Relaxed structures: ScTiCo2

The outermost plane of Sc on both faces of a (110) film of ScTiCo2 was replaced by Mg, Y or Lu. The film has 16 atoms in its cell. They relaxed, at the in-plane lattice that an earlier step gave it.

A (110) film of ScTiCo2, about 8 Å thick, spin-polarized, relaxed in PBEsol:
16
Lattice="6.181 0 0 0 4.2015 0 0 0 19.332" pbc="T T F"
Sc 0 2.101 6.276
Ti 3.091 2.101 6.565
Co 1.72 0 6.741
Co 4.461 0 6.741
Sc 0 0 8.575
Ti 3.091 0 8.636
Co 1.672 2.101 8.572
Co 4.509 2.101 8.572
Ti 3.091 2.101 10.696
Co 1.672 0 10.76
Co 4.509 0 10.76
Sc 0 2.101 10.757
Co 1.72 2.101 12.591
Co 4.461 2.101 12.591
Ti 3.091 0 12.767
Sc 0 0 13.056

A (110) film of ScTiCo2, about 8 Å thick, with Mg for the outermost Sc, relaxed in PBEsol:
16
Lattice="6.181 0 0 0 4.2015 0 0 0 19.7806" pbc="T T F"
Mg 0 2.101 6.491
Ti 3.091 2.101 6.824
Co 1.766 0 6.975
Co 4.416 0 6.975
Sc 0 0 8.75
Co 1.687 2.101 8.835
Co 4.494 2.101 8.835
Ti 3.091 0 8.877
Co 1.687 0 10.946
Co 4.494 0 10.946
Ti 3.091 2.101 10.903
Sc 0 2.101 11.031
Co 1.766 2.101 12.806
Co 4.416 2.101 12.806
Ti 3.091 0 12.957
Mg 0 0 13.289

A (110) film of ScTiCo2, about 8 Å thick, with Y for the outermost Sc, spin-polarized, relaxed in PBEsol:
16
Lattice="6.181 0 0 0 4.2015 0 0 0 19.7806" pbc="T T F"
Y 0 2.101 6.251
Ti 3.091 2.101 6.823
Co 1.766 0 6.95
Co 4.416 0 6.95
Sc 0 0 8.775
Co 1.667 2.101 8.812
Co 4.514 2.101 8.812
Ti 3.091 0 8.878
Ti 3.091 2.101 10.903
Co 1.667 0 10.969
Co 4.514 0 10.969
Sc 0 2.101 11.005
Co 1.766 2.101 12.831
Co 4.416 2.101 12.831
Ti 3.091 0 12.958
Y 0 0 13.53

A (110) film of ScTiCo2, about 8 Å thick, with Lu for the outermost Sc, relaxed in PBEsol:
16
Lattice="6.181 0 0 0 4.2015 0 0 0 19.7806" pbc="T T F"
Lu 0 2.101 6.351
Ti 3.091 2.101 6.808
Co 1.751 0 6.956
Co 4.43 0 6.956
Sc 0 0 8.784
Co 1.666 2.101 8.807
Co 4.515 2.101 8.807
Ti 3.091 0 8.872
Ti 3.091 2.101 10.908
Co 1.666 0 10.973
Co 4.515 0 10.973
Sc 0 2.101 10.997
Co 1.751 2.101 12.824
Co 4.43 2.101 12.824
Ti 3.091 0 12.973
Lu 0 0 13.43
